Relaxed structures: InGaSb2

In InGaSb2, every Ga atom was replaced by B, Al or Au. Each began in the structure of InGaSb2, and the atoms and the lattice relaxed within its symmetry.

InBSb2 (R3m), unstable to distortion according to a learned potential, relaxed in LDA (VASP):
{"group": "R3m", "cell": {"a": 4.051, "c": 21.099}, "sites": [["B", "3a", 0, 0, 0.9991], ["In", "3a", 0, 0, 0.4951], ["Sb", "3a", 0, 0, 0.3635], ["Sb", "3a", 0, 0, 0.8922]]}

InAlSb2 (R3m), relaxed in LDA (VASP):
{"group": "R3m", "cell": {"a": 4.449, "c": 21.792}, "sites": [["Al", "3a", 0, 0, 0.9995], ["In", "3a", 0, 0, 0.5006], ["Sb", "3a", 0, 0, 0.121], ["Sb", "3a", 0, 0, 0.6289]]}

InAuSb2 (R3m), relaxed in LDA (VASP):
{"group": "R3m", "cell": {"a": 4.421, "c": 21.675}, "sites": [["Au", "3a", 0, 0, 0.0028], ["In", "3a", 0, 0, 0.4979], ["Sb", "3a", 0, 0, 0.3686], ["Sb", "3a", 0, 0, 0.8808]]}

InAlSb2 (R3m), held on the lattice of InGaSb2, relaxed in LDA (VASP):
{"group": "R3m", "cell": {"a": 4.426, "c": 21.745}, "sites": [["Al", "3a", 0, 0, 0.0005], ["In", "3a", 0, 0, 0.4992], ["Sb", "3a", 0, 0, 0.3712], ["Sb", "3a", 0, 0, 0.8792]]}
